Crystal record: InGaS2 (P63mc)

The starting structure is that of GaSe (P6_3/mmc), with half of the Ga replaced by In and Se replaced by S in one ordered arrangement.

PBE+D3(BJ): plane-wave DFT (Quantum ESPRESSO), gave the structure
HSE06@PBE: hybrid DFT (GPAW), at the PBE+D3(BJ) geometry
SevenNet-0+D3(BJ): machine-learned potential, relaxed for itself
r2SCAN: meta-GGA DFT (GPAW), at the PBE+D3(BJ) geometry

Computing times, on virtual CPUs of a shared server
Method | k-points | One run
PBE+D3(BJ) (Quantum ESPRESSO) | 7×7×2 | not given
r2SCAN (GPAW) | 7×7×2 | 9.7 min on 4 CPUs
HSE06@PBE (GPAW) | 4×4×1 | 83 s on 2 CPUs
SevenNet-0+D3(BJ) | n/a | under 1 s on 1 CPU
One run is the wall time to compute the 8-atom cell from scratch, at fixed geometry with those k-points, plus any analysis of its bands, orbitals and charges, which differs between methods.

The formation energy's elemental references include the S8 molecule.

The crystal is hexagonal (P63mc). Its primitive cell in extended XYZ format, in Å:
8
Lattice="3.7204 0 0 -1.8602 3.222 0 0 0 15.838" pbc="T T T"
S 0 2.148 9.351
S 1.86 1.074 1.432
S 1.86 1.074 6.361
S 0 2.148 14.28
Ga 1.86 1.074 13.253
Ga 0 2.148 5.334
In 0 2.148 2.71
In 1.86 1.074 10.629

At 0 K, PBE+D3(BJ) in the program GPAW finds no imaginary vibration at the zone centre.

Property | Method and value
Band gap (eV) | PBE+D3(BJ) gives 0.97, HSE06@PBE gives 1.78, r2SCAN gives 1.41
Formation energy (eV/atom) | PBE+D3(BJ) gives −0.634, SevenNet-0+D3(BJ) gives −0.637
Volume per atom (Å³) | PBE+D3(BJ) gives 23.73, SevenNet-0+D3(BJ) gives 23.96
Bulk modulus (GPa) | SevenNet-0+D3(BJ) gives 33
Harmonic-mean electron mass (m_e) | r2SCAN gives 0.188
Harmonic-mean hole mass (m_e) | r2SCAN gives 0.36
Shear modulus (GPa) | SevenNet-0+D3(BJ) gives 14
Highest TO phonon at Γ (cm⁻¹) | SevenNet-0+D3(BJ) gives 318

In PBE+D3(BJ) the gap is direct; the valence edge is mainly S p.